Relaxed structures: MgCu2

In MgCu2, one Mg atom in 12 was replaced by Mn or Ag. All runs used one cell of 36 atoms, in which the atoms and the lattice relaxed.

MgCu2 (P63/mmc), relaxed in HISS:
{"group": "P6_3/mmc", "cell": {"a": 4.988, "c": 8.15}, "sites": [["Cu", "2a", 0, 0, 0], ["Cu", "6h", 0.169, 0.3379, 0.25], ["Mg", "4f", "1/3", "2/3", 0.5619]]}

MgCu2 (P63/mmc), relaxed in HSE06:
{"group": "P6_3/mmc", "cell": {"a": 4.988, "c": 8.144}, "sites": [["Cu", "2a", 0, 0, 0], ["Cu", "6h", 0.169, 0.3381, 0.25], ["Mg", "4f", "1/3", "2/3", 0.5619]]}

Mn substituting for Mg in MgCu2 (P63/mmc), 1 in 12, spin-polarized, relaxed in r2SCAN:
{"group": "P31m", "cell": {"a": 8.517, "c": 7.992}, "sites": [["Cu", "3c", 0, 0.1639, 0.7518], ["Cu", "3c", 0, 0.3318, 0.0001], ["Cu", "3c", 0, 0.3327, 0.5001], ["Cu", "3c", 0, 0.5021, 0.25], ["Cu", "6d", 0.1633, 0.8319, 0.249], ["Cu", "6d", 0.1687, 0.5024, 0.7502], ["Mg", "1a", 0, 0, 0.4341], ["Mg", "2b", "1/3", "2/3", 0.0617], ["Mg", "2b", "1/3", "2/3", 0.4375], ["Mg", "3c", 0, 0.6671, 0.5622], ["Mg", "3c", 0, 0.6701, 0.9394], ["Mn", "1a", 0, 0, 0.0613]]}

Mn substituting for Mg in MgCu2 (P63/mmc), 1 in 12, spin-polarized, relaxed in PBEsol:
{"group": "P31m", "cell": {"a": 8.483, "c": 7.954}, "sites": [["Cu", "3c", 0, 0.1637, 0.7526], ["Cu", "3c", 0, 0.331, 0.0002], ["Cu", "3c", 0, 0.3323, 0.5002], ["Cu", "3c", 0, 0.502, 0.25], ["Cu", "6d", 0.1629, 0.8324, 0.2486], ["Cu", "6d", 0.1685, 0.5025, 0.7503], ["Mg", "1a", 0, 0, 0.4322], ["Mg", "2b", "1/3", "2/3", 0.0614], ["Mg", "2b", "1/3", "2/3", 0.4374], ["Mg", "3c", 0, 0.6673, 0.5623], ["Mg", "3c", 0, 0.6718, 0.9402], ["Mn", "1a", 0, 0, 0.0603]]}

Mn substituting for Mg in MgCu2 (P63/mmc), 1 in 12, spin-polarized, relaxed in r2SCAN+rVV10:
{"group": "P31m", "cell": {"a": 8.487, "c": 7.964}, "sites": [["Cu", "3c", 0, 0.1638, 0.7518], ["Cu", "3c", 0, 0.3317, 0.0001], ["Cu", "3c", 0, 0.3326, 0.5001], ["Cu", "3c", 0, 0.5021, 0.25], ["Cu", "6d", 0.1633, 0.8319, 0.249], ["Cu", "6d", 0.1687, 0.5025, 0.7502], ["Mg", "1a", 0, 0, 0.4342], ["Mg", "2b", "1/3", "2/3", 0.0618], ["Mg", "2b", "1/3", "2/3", 0.4375], ["Mg", "3c", 0, 0.6671, 0.5623], ["Mg", "3c", 0, 0.6701, 0.9393], ["Mn", "1a", 0, 0, 0.0613]]}

Mn substituting for Mg in MgCu2 (P63/mmc), 1 in 12, spin-polarized, relaxed in HISS:
{"group": "P31m", "cell": {"a": 8.633, "c": 8.139}, "sites": [["Cu", "3c", 0, 0.1641, 0.751], ["Cu", "3c", 0, 0.3326, 0], ["Cu", "3c", 0, 0.3329, 0.5002], ["Cu", "3c", 0, 0.5022, 0.2501], ["Cu", "6d", 0.1638, 0.8316, 0.2494], ["Cu", "6d", 0.1688, 0.5024, 0.75], ["Mg", "1a", 0, 0, 0.436], ["Mg", "2b", "1/3", "2/3", 0.0616], ["Mg", "2b", "1/3", "2/3", 0.4377], ["Mg", "3c", 0, 0.6669, 0.562], ["Mg", "3c", 0, 0.6685, 0.9388], ["Mn", "1a", 0, 0, 0.062]]}

Mn substituting for Mg in MgCu2 (P63/mmc), 1 in 12, spin-polarized, relaxed in HSE06:
{"group": "P31m", "cell": {"a": 8.63, "c": 8.13}, "sites": [["Cu", "3c", 0, 0.164, 0.7512], ["Cu", "3c", 0, 0.3322, 0.0001], ["Cu", "3c", 0, 0.3329, 0.5001], ["Cu", "3c", 0, 0.5023, 0.25], ["Cu", "6d", 0.1636, 0.8316, 0.2493], ["Cu", "6d", 0.1689, 0.5025, 0.7501], ["Mg", "1a", 0, 0, 0.4354], ["Mg", "2b", "1/3", "2/3", 0.0616], ["Mg", "2b", "1/3", "2/3", 0.4377], ["Mg", "3c", 0, 0.667, 0.5621], ["Mg", "3c", 0, 0.669, 0.939], ["Mn", "1a", 0, 0, 0.0619]]}

Ag substituting for Mg in MgCu2 (P63/mmc), 1 in 12, relaxed in r2SCAN:
{"group": "P31m", "cell": {"a": 8.525, "c": 7.994}, "sites": [["Ag", "1a", 0, 0, 0.0611], ["Cu", "3c", 0, 0.1644, 0.7488], ["Cu", "3c", 0, 0.3332, 0.5005], ["Cu", "3c", 0, 0.3349, 0.9998], ["Cu", "3c", 0, 0.5023, 0.2501], ["Cu", "6d", 0.1649, 0.8309, 0.2506], ["Cu", "6d", 0.1688, 0.5028, 0.7502], ["Mg", "1a", 0, 0, 0.4287], ["Mg", "2b", "1/3", "2/3", 0.0606], ["Mg", "2b", "1/3", "2/3", 0.4373], ["Mg", "3c", 0, 0.6673, 0.5626], ["Mg", "3c", 0, 0.6749, 0.9415]]}

Ag substituting for Mg in MgCu2 (P63/mmc), 1 in 12, relaxed in PBEsol:
{"group": "P31m", "cell": {"a": 8.496, "c": 7.961}, "sites": [["Ag", "1a", 0, 0, 0.0607], ["Cu", "3c", 0, 0.1644, 0.7491], ["Cu", "3c", 0, 0.3331, 0.5006], ["Cu", "3c", 0, 0.3346, 0.9999], ["Cu", "3c", 0, 0.5022, 0.2502], ["Cu", "6d", 0.1648, 0.8311, 0.2503], ["Cu", "6d", 0.1687, 0.503, 0.7502], ["Mg", "1a", 0, 0, 0.4279], ["Mg", "2b", "1/3", "2/3", 0.0605], ["Mg", "2b", "1/3", "2/3", 0.4372], ["Mg", "3c", 0, 0.6675, 0.5626], ["Mg", "3c", 0, 0.6756, 0.9419]]}

Ag substituting for Mg in MgCu2 (P63/mmc), 1 in 12, relaxed in r2SCAN+rVV10:
{"group": "P31m", "cell": {"a": 8.494, "c": 7.965}, "sites": [["Ag", "1a", 0, 0, 0.0611], ["Cu", "3c", 0, 0.1643, 0.7489], ["Cu", "3c", 0, 0.3331, 0.5005], ["Cu", "3c", 0, 0.3346, 0.9999], ["Cu", "3c", 0, 0.5023, 0.2501], ["Cu", "6d", 0.1648, 0.8309, 0.2505], ["Cu", "6d", 0.1688, 0.5029, 0.7502], ["Mg", "1a", 0, 0, 0.4288], ["Mg", "2b", "1/3", "2/3", 0.0607], ["Mg", "2b", "1/3", "2/3", 0.4372], ["Mg", "3c", 0, 0.6673, 0.5627], ["Mg", "3c", 0, 0.6747, 0.9414]]}

Ag substituting for Mg in MgCu2 (P63/mmc), 1 in 12, relaxed in HISS:
{"group": "P31m", "cell": {"a": 8.637, "c": 8.12}, "sites": [["Ag", "1a", 0, 0, 0.0609], ["Cu", "3c", 0, 0.1646, 0.749], ["Cu", "3c", 0, 0.3333, 0.5006], ["Cu", "3c", 0, 0.3352, 0.9998], ["Cu", "3c", 0, 0.5023, 0.2504], ["Cu", "6d", 0.1651, 0.8311, 0.2504], ["Cu", "6d", 0.1687, 0.503, 0.7501], ["Mg", "1a", 0, 0, 0.427], ["Mg", "2b", "1/3", "2/3", 0.0602], ["Mg", "2b", "1/3", "2/3", 0.4369], ["Mg", "3c", 0, 0.6675, 0.5629], ["Mg", "3c", 0, 0.6763, 0.9421]]}

Ag substituting for Mg in MgCu2 (P63/mmc), 1 in 12, relaxed in HSE06:
{"group": "P31m", "cell": {"a": 8.637, "c": 8.117}, "sites": [["Ag", "1a", 0, 0, 0.0609], ["Cu", "3c", 0, 0.1645, 0.7489], ["Cu", "3c", 0, 0.3333, 0.5006], ["Cu", "3c", 0, 0.3353, 0.9998], ["Cu", "3c", 0, 0.5024, 0.2504], ["Cu", "6d", 0.1651, 0.8309, 0.2505], ["Cu", "6d", 0.1688, 0.5031, 0.7501], ["Mg", "1a", 0, 0, 0.4271], ["Mg", "2b", "1/3", "2/3", 0.0603], ["Mg", "2b", "1/3", "2/3", 0.437], ["Mg", "3c", 0, 0.6675, 0.5629], ["Mg", "3c", 0, 0.6762, 0.9421]]}
